Relaxed structures: VO2

Films of VO2 with (100) faces were cut to different thicknesses. Each has the bulk's composition, and bare surfaces. The in-plane lattice was held at the bulk's, and all atoms relaxed.

VO2 (P42/mnm), relaxed in PBE (SIESTA):
{"group": "P4_2/mnm", "cell": {"a": 4.616, "c": 2.784}, "sites": [["O", "4g", 0.2014, 0.7986, 0], ["V", "2b", 0, 0, 0.5]]}

The (100) surface of VO2 (P42/mnm), 4.5 Å film, relaxed in PBE (SIESTA):
6
Lattice="4.6155 0 0 0 2.784 0 0 0 17.1056" pbc="T T F"
O 0.73 0 6.427
V 0.233 1.392 7.46
O 3.652 0 8.238
O 1.344 1.392 8.868
V 2.541 0 9.646
O 3.038 1.392 10.678

The (100) surface of VO2 (P42/mnm), 6.8 Å film, relaxed in PBE (SIESTA):
9
Lattice="4.6155 0 0 0 2.784 0 0 0 19.3744" pbc="T T F"
O 0.517 0 6.401
V 0.053 1.392 7.455
O 3.522 0 8.221
O 1.274 1.392 8.751
V 2.308 0 9.687
O 3.341 1.392 10.624
O 1.093 0 11.153
V 4.562 1.392 11.92
O 4.098 0 12.974

The (100) surface of VO2 (P42/mnm), 9.1 Å film, relaxed in PBE (SIESTA):
12
Lattice="4.6155 0 0 0 2.784 0 0 0 21.6432" pbc="T T F"
O 0.619 0 6.384
V 0.147 1.392 7.439
O 3.609 0 8.172
O 1.372 1.392 8.708
V 2.413 0 9.688
O 3.379 1.392 10.572
O 1.071 0 11.072
V 0.106 1.392 11.955
O 3.68 0 12.935
O 1.301 1.392 13.471
V 2.455 0 14.205
O 2.926 1.392 15.259

The (100) surface of VO2 (P42/mnm), 11.3 Å film, relaxed in PBE (SIESTA):
15
Lattice="4.6155 0 0 0 2.784 0 0 0 23.912" pbc="T T F"
O 0.493 0 6.357
V 0.037 1.392 7.42
O 3.498 0 8.151
O 1.265 1.392 8.678
V 2.303 0 9.679
O 3.263 1.392 10.542
O 0.951 0 11.016
V 0 1.392 11.956
O 3.665 0 12.896
O 1.352 1.392 13.37
V 2.312 0 14.232
O 3.35 1.392 15.234
O 1.117 0 15.761
V 4.578 1.392 16.492
O 4.123 0 17.554
